NiY2SnS6 (P-6m2)

NiY2SnS6 was derived from MgY2GeS6 (P-6m2; itself made from YMnO3 by substitution) by replacing Ge by Sn, then replacing Mg by Ni.

How was it computed?
Structure relaxed by PBE in the program GPAW. Relaxed separately: the machine-learned potential PET-OMat-S.

Computing times, on virtual CPUs of a shared server
Method | k-points | One run
PBE (GPAW) | 8×8×2 | 2.6 min on 2 CPUs
PET-OMat-S | n/a | under 1 s on 1 CPU
One run is the wall time to compute the 10-atom cell from scratch, at fixed geometry with those k-points, plus any analysis of its bands, orbitals and charges, which differs between methods.

A machine-learned potential finds that this structure, once disturbed, distorts and gains at least 41 meV per atom. The density of states is a broadened average over interpolated bands, and can be 20% or more from the value at the Fermi level itself. The properties listed below are for a state with no moment on Ni. The formation energy's elemental references include the S8 molecule.

Where are the atoms?
Hexagonal, P-6m2 (No. 187), with a = 4.340 Å, c = 14.352 Å
Ni 1f (2/3, 1/3, 1/2)
S 2h (1/3, 2/3, 0.1810), 2i (2/3, 1/3, 0.3488), 1a (0, 0, 0), 1b (0, 0, 1/2)
Sn 1c (1/3, 2/3, 0)
Y 2g (0, 0, 0.2780)

What does the calculation predict?
Method | Formation energy (eV/atom) | Volume per atom (Å³) | Density of states at E_F (states/eV per atom)
PBE | −1.080 | 23.41 | 0.32
PET-OMat-S | −1.058 | 23.50 | n/a

It has no band gap in PBE, and the states at the Fermi level are mainly Ni d and S p.

What is known of its stability?
At 0 K, PET-OMat-S finds it unstable, with imaginary vibration at the zone centre (down to 71i cm⁻¹).